Relaxed structures: HfO2

In HfO2, a fraction x of the Hf atoms was replaced by Zr. Every composition used one cell of 12 atoms with 4 of these sites, and the atoms and the lattice relaxed.

HfO2 (P42/nmc), relaxed in PBE:
{"group": "P4_2/nmc", "origin": 2, "cell": {"a": 3.604, "c": 5.264}, "sites": [["Hf", "2b", 0.25, 0.75, 0.75], ["O", "4d", 0.25, 0.25, 0.4432]]}

HfZr3O8 (I-42m), relaxed in PBE:
{"group": "I-42m", "cell": {"a": 5.115, "c": 10.556}, "sites": [["Hf", "2a", 0, 0, 0], ["O", "8i", 0.2489, 0.2489, 0.8467], ["O", "8i", 0.2496, 0.2496, 0.0962], ["Zr", "2b", 0, 0, 0.5], ["Zr", "4d", 0, 0.5, 0.25]]}
